Relaxed structures: Y3FeAg

The outermost plane of Ag on both faces of a (010) film of Y3FeAg was replaced by Cu, Zn or Au. The film has 20 atoms in its cell. They relaxed, at the in-plane lattice that an earlier step gave it.

A (010) film of Y3FeAg, about 8 Å thick (on the ordered crystal's own axes), relaxed in PBEsol:
20
Lattice="8.2176 0.002 0 -2.8923 7.6269 0 0 0 18.6739" pbc="T T F"
Ag 6.323 1.273 6.439
Y 4.872 5.964 6.4
Y 3.038 1.628 6.716
Y 0.593 4.229 6.69
Fe 3.294 4.483 7.545
Ag -0.833 6.52 7.946
Y 2.315 6.759 8.427
Y 5.336 3.206 8.518
Y 0.114 1.381 8.594
Fe 2.043 3.124 8.68
Fe 3.283 4.505 9.994
Y 5.211 6.247 10.08
Y 3.01 0.87 10.247
Y -0.011 4.423 10.156
Ag 6.158 1.109 10.728
Fe 2.032 3.146 11.129
Y 4.732 3.4 11.984
Y 2.287 6.001 11.957
Ag -0.998 6.356 12.235
Y 0.453 1.664 12.274

A (010) film of Y3FeAg, about 8 Å thick (on the ordered crystal's own axes), relaxed in r2SCAN:
20
Lattice="8.2176 0.002 0 -2.8923 7.6269 0 0 0 18.6739" pbc="T T F"
Ag 6.367 1.338 6.35
Y 4.858 5.934 6.311
Y 3.037 1.612 6.64
Y 0.573 4.234 6.612
Fe 3.253 4.429 7.472
Ag -0.85 6.522 7.896
Y 2.321 6.743 8.401
Y 5.318 3.197 8.509
Y 0.099 1.382 8.57
Fe 2.06 3.133 8.668
Fe 3.266 4.495 10.006
Y 5.227 6.247 10.104
Y 0.007 4.432 10.165
Y 3.005 0.886 10.273
Ag 6.176 1.107 10.778
Fe 2.072 3.2 11.201
Y 2.288 6.017 12.034
Y 4.753 3.394 12.062
Ag -1.042 6.291 12.324
Y 0.467 1.695 12.363

A (010) film of Y3FeAg, about 8 Å thick (on the ordered crystal's own axes), with Cu for the outermost Ag, spin-polarized, relaxed in PBEsol:
20
Lattice="8.2176 0.002 0 -2.8923 7.6269 0 0 0 18.872" pbc="T T F"
Y 4.828 6.053 6.518
Cu 6.177 1.125 6.826
Y 3.074 1.615 6.804
Y 0.603 4.235 6.787
Fe 3.273 4.45 7.606
Ag -0.855 6.495 8.063
Y 0.092 1.364 8.638
Y 5.356 3.243 8.58
Y 2.299 6.712 8.567
Fe 2.032 3.142 8.778
Fe 3.293 4.487 10.094
Y 5.233 6.265 10.234
Y 3.026 0.917 10.305
Y -0.03 4.385 10.292
Ag 6.18 1.134 10.809
Fe 2.053 3.179 11.266
Cu -0.851 6.503 12.046
Y 4.723 3.394 12.085
Y 2.252 6.014 12.068
Y 0.497 1.576 12.354

A (010) film of Y3FeAg, about 8 Å thick (on the ordered crystal's own axes), with Zn for the outermost Ag, relaxed in PBEsol:
20
Lattice="8.2176 0.002 0 -2.8923 7.6269 0 0 0 18.872" pbc="T T F"
Y 4.886 5.969 6.526
Zn 6.322 1.251 6.618
Y 3.039 1.623 6.819
Y 0.559 4.173 6.786
Fe 3.264 4.438 7.609
Ag -0.832 6.486 8.065
Y 2.292 6.722 8.507
Y 5.345 3.229 8.621
Y 0.139 1.359 8.686
Fe 2.05 3.111 8.803
Fe 3.275 4.518 10.069
Y 5.187 6.269 10.186
Y -0.02 4.4 10.251
Y 3.033 0.907 10.365
Ag 6.157 1.143 10.807
Fe 2.061 3.191 11.263
Y 4.766 3.455 12.086
Y 2.287 6.005 12.053
Y 0.439 1.659 12.346
Zn -0.997 6.378 12.254

A (010) film of Y3FeAg, about 8 Å thick (on the ordered crystal's own axes), with Zn for the outermost Ag, relaxed in r2SCAN:
20
Lattice="8.2176 0.002 0 -2.8923 7.6269 0 0 0 18.872" pbc="T T F"
Y 4.867 5.926 6.422
Zn 6.381 1.311 6.539
Y 3.044 1.611 6.744
Y 0.531 4.167 6.715
Fe 3.231 4.401 7.554
Ag -0.849 6.489 8.008
Y 2.301 6.731 8.47
Y 5.331 3.216 8.615
Y 0.131 1.365 8.673
Fe 2.074 3.11 8.788
Fe 3.252 4.519 10.084
Y 5.194 6.264 10.199
Y -0.006 4.413 10.257
Y 3.024 0.898 10.402
Ag 6.174 1.14 10.864
Fe 2.094 3.228 11.318
Y 2.281 6.018 12.128
Y 4.795 3.462 12.157
Zn -1.055 6.318 12.333
Y 0.458 1.703 12.45

A (010) film of Y3FeAg, about 8 Å thick (on the ordered crystal's own axes), with Au for the outermost Ag, spin-polarized, relaxed in PBEsol:
20
Lattice="8.2176 0.002 0 -2.8923 7.6269 0 0 0 18.872" pbc="T T F"
Y 4.843 6.126 6.491
Au 6.267 1.248 6.659
Y 3.038 1.47 6.769
Y 0.728 4.269 6.82
Fe 3.338 4.725 7.923
Ag -0.85 6.457 8.051
Y 2.291 6.921 8.532
Y 5.296 3.217 8.599
Y 0.156 1.421 8.665
Fe 2.197 2.988 8.662
Fe 3.128 4.64 10.21
Y 5.169 6.208 10.207
Y 3.035 0.708 10.34
Y 0.03 4.412 10.273
Ag 6.175 1.172 10.821
Fe 1.988 2.904 10.949
Y 4.597 3.36 12.052
Y 2.287 6.159 12.103
Au -0.941 6.381 12.213
Y 0.482 1.503 12.381

A (010) film of Y3FeAg, about 8 Å thick (on the ordered crystal's own axes), with Au for the outermost Ag, spin-polarized, relaxed in r2SCAN (doubtful):
20
Lattice="8.2176 0.002 0 -2.8923 7.6269 0 0 0 18.872" pbc="T T F"
Y 4.895 6.216 6.364
Au 6.342 1.376 6.539
Y 3.051 1.592 6.501
Y 0.415 4.167 6.726
Fe 3.083 4.423 7.505
Ag -0.842 6.596 7.958
Y 2.208 6.927 8.291
Y 0.088 1.333 8.638
Y 5.276 3.185 8.586
Fe 2.247 2.896 8.876
Fe 3.078 4.733 9.996
Y 5.238 6.296 10.234
Y 0.05 4.444 10.286
Y 3.117 0.702 10.581
Ag 6.167 1.033 10.914
Fe 2.242 3.206 11.367
Y 4.911 3.462 12.146
Au -1.017 6.253 12.333
Y 2.274 6.037 12.371
Y 0.431 1.413 12.508
